Relaxed structures: LaRh2PtB

In LaRh2PtB, every La atom was replaced by Sc, Y or Lu. Each began in the structure of LaRh2PtB, and the atoms and the lattice relaxed within its symmetry.

LaRh2PtB (P4/mmm), relaxed in rev-vdW-DF2 (VASP):
{"group": "P4/mmm", "cell": {"a": 4.315, "c": 4.262}, "sites": [["B", "1d", 0.5, 0.5, 0.5], ["La", "1a", 0, 0, 0], ["Pt", "1c", 0.5, 0.5, 0], ["Rh", "2e", 0, 0.5, 0.5]]}

LaRh2PtB (P4/mmm), relaxed in OFR2 (VASP):
{"group": "P4/mmm", "cell": {"a": 4.292, "c": 4.247}, "sites": [["B", "1d", 0.5, 0.5, 0.5], ["La", "1a", 0, 0, 0], ["Pt", "1c", 0.5, 0.5, 0], ["Rh", "2e", 0, 0.5, 0.5]]}

LaRh2PtB (P4/mmm), relaxed in SCAN (GPAW):
{"group": "P4/mmm", "cell": {"a": 4.318, "c": 4.221}, "sites": [["B", "1d", 0.5, 0.5, 0.5], ["La", "1a", 0, 0, 0], ["Pt", "1c", 0.5, 0.5, 0], ["Rh", "2e", 0, 0.5, 0.5]]}

ScRh2PtB (P4/mmm), relaxed in rev-vdW-DF2 (VASP):
{"group": "P4/mmm", "cell": {"a": 4.133, "c": 4.134}, "sites": [["B", "1d", 0.5, 0.5, 0.5], ["Pt", "1c", 0.5, 0.5, 0], ["Rh", "2e", 0, 0.5, 0.5], ["Sc", "1a", 0, 0, 0]]}

ScRh2PtB (P4/mmm), relaxed in OFR2 (VASP):
{"group": "P4/mmm", "cell": {"a": 4.113, "c": 4.122}, "sites": [["B", "1d", 0.5, 0.5, 0.5], ["Pt", "1c", 0.5, 0.5, 0], ["Rh", "2e", 0, 0.5, 0.5], ["Sc", "1a", 0, 0, 0]]}

ScRh2PtB (P4/mmm), relaxed in SCAN (GPAW):
{"group": "P4/mmm", "cell": {"a": 4.117, "c": 4.09}, "sites": [["B", "1d", 0.5, 0.5, 0.5], ["Pt", "1c", 0.5, 0.5, 0], ["Rh", "2e", 0, 0.5, 0.5], ["Sc", "1a", 0, 0, 0]]}

YRh2PtB (P4/mmm), relaxed in rev-vdW-DF2 (VASP):
{"group": "P4/mmm", "cell": {"a": 4.218, "c": 4.2}, "sites": [["B", "1d", 0.5, 0.5, 0.5], ["Pt", "1c", 0.5, 0.5, 0], ["Rh", "2e", 0, 0.5, 0.5], ["Y", "1a", 0, 0, 0]]}

YRh2PtB (P4/mmm), relaxed in OFR2 (VASP):
{"group": "P4/mmm", "cell": {"a": 4.198, "c": 4.187}, "sites": [["B", "1d", 0.5, 0.5, 0.5], ["Pt", "1c", 0.5, 0.5, 0], ["Rh", "2e", 0, 0.5, 0.5], ["Y", "1a", 0, 0, 0]]}

YRh2PtB (P4/mmm), relaxed in SCAN (GPAW):
{"group": "P4/mmm", "cell": {"a": 4.209, "c": 4.155}, "sites": [["B", "1d", 0.5, 0.5, 0.5], ["Pt", "1c", 0.5, 0.5, 0], ["Rh", "2e", 0, 0.5, 0.5], ["Y", "1a", 0, 0, 0]]}

LuRh2PtB (P4/mmm), relaxed in rev-vdW-DF2 (VASP):
{"group": "P4/mmm", "cell": {"a": 4.186, "c": 4.179}, "sites": [["B", "1d", 0.5, 0.5, 0.5], ["Lu", "1a", 0, 0, 0], ["Pt", "1c", 0.5, 0.5, 0], ["Rh", "2e", 0, 0.5, 0.5]]}

LuRh2PtB (P4/mmm), relaxed in OFR2 (VASP):
{"group": "P4/mmm", "cell": {"a": 4.164, "c": 4.164}, "sites": [["B", "1d", 0.5, 0.5, 0.5], ["Lu", "1a", 0, 0, 0], ["Pt", "1c", 0.5, 0.5, 0], ["Rh", "2e", 0, 0.5, 0.5]]}

LuRh2PtB (P4/mmm), relaxed in SCAN (GPAW):
{"group": "P4/mmm", "cell": {"a": 4.166, "c": 4.128}, "sites": [["B", "1d", 0.5, 0.5, 0.5], ["Lu", "1a", 0, 0, 0], ["Pt", "1c", 0.5, 0.5, 0], ["Rh", "2e", 0, 0.5, 0.5]]}

YRh2PtB (P4/mmm), held on the lattice of LaRh2PtB, relaxed in r2SCAN (our DFT code):
{"group": "P4/mmm", "cell": {"a": 4.319, "c": 4.254}, "sites": [["B", "1d", 0.5, 0.5, 0.5], ["Pt", "1c", 0.5, 0.5, 0], ["Rh", "2e", 0, 0.5, 0.5], ["Y", "1a", 0, 0, 0]]}

YRh2PtB (P4/mmm), held on the lattice of LaRh2PtB, relaxed in PBEsol (our DFT code):
{"group": "P4/mmm", "cell": {"a": 4.28, "c": 4.23}, "sites": [["B", "1d", 0.5, 0.5, 0.5], ["Pt", "1c", 0.5, 0.5, 0], ["Rh", "2e", 0, 0.5, 0.5], ["Y", "1a", 0, 0, 0]]}

YRh2PtB (P4/mmm), held on the lattice of LaRh2PtB, relaxed in rev-vdW-DF2 (VASP):
{"group": "P4/mmm", "cell": {"a": 4.315, "c": 4.262}, "sites": [["B", "1d", 0.5, 0.5, 0.5], ["Pt", "1c", 0.5, 0.5, 0], ["Rh", "2e", 0, 0.5, 0.5], ["Y", "1a", 0, 0, 0]]}

YRh2PtB (P4/mmm), held on the lattice of LaRh2PtB, relaxed in OFR2 (VASP):
{"group": "P4/mmm", "cell": {"a": 4.292, "c": 4.246}, "sites": [["B", "1d", 0.5, 0.5, 0.5], ["Pt", "1c", 0.5, 0.5, 0], ["Rh", "2e", 0, 0.5, 0.5], ["Y", "1a", 0, 0, 0]]}

YRh2PtB (P4/mmm), held on the lattice of LaRh2PtB, relaxed in SCAN (GPAW):
{"group": "P4/mmm", "cell": {"a": 4.318, "c": 4.221}, "sites": [["B", "1d", 0.5, 0.5, 0.5], ["Pt", "1c", 0.5, 0.5, 0], ["Rh", "2e", 0, 0.5, 0.5], ["Y", "1a", 0, 0, 0]]}
